Relaxed structures: TiGaSb

Biaxial strain was applied to TiGaSb in the (010) plane. Positive strain is tensile. Indices refer to the conventional cell of the ordered crystal (Fdd2). The atoms and the rest of the lattice relaxed, so that the only stress is the imposed one.

TiGaSb (Fdd2), +0.8% biaxial strain in the (010) plane, relaxed in PBEsol (GPAW):
{"group": "Fdd2", "cell": {"a": 5.298, "b": 9.171, "c": 8.972}, "sites": [["Ga", "8a", 0, 0, 0.4267], ["Sb", "8a", 0, 0, 0.0786], ["Ti", "8a", 0, 0, 0.7447]]}

TiGaSb (Fdd2), +1.6% biaxial strain in the (010) plane, relaxed in PBEsol (GPAW):
{"group": "Fdd2", "cell": {"a": 5.34, "b": 9.14, "c": 9.043}, "sites": [["Ga", "8a", 0, 0, 0.4277], ["Sb", "8a", 0, 0, 0.0779], ["Ti", "8a", 0, 0, 0.7444]]}

TiGaSb (Fdd2), +2.4% biaxial strain in the (010) plane, relaxed in PBEsol (GPAW):
{"group": "Fdd2", "cell": {"a": 5.382, "b": 9.11, "c": 9.114}, "sites": [["Ga", "8a", 0, 0, 0.5712], ["Sb", "8a", 0, 0, 0.9229], ["Ti", "8a", 0, 0, 0.2559]]}

TiGaSb (Fdd2), +2.4% biaxial strain in the (010) plane, other dimensions held, relaxed in PBEsol (GPAW):
{"group": "Fdd2", "cell": {"a": 5.382, "b": 9.204, "c": 9.114}, "sites": [["Ga", "8a", 0, 0, 0.4283], ["Sb", "8a", 0, 0, 0.0773], ["Ti", "8a", 0, 0, 0.7444]]}
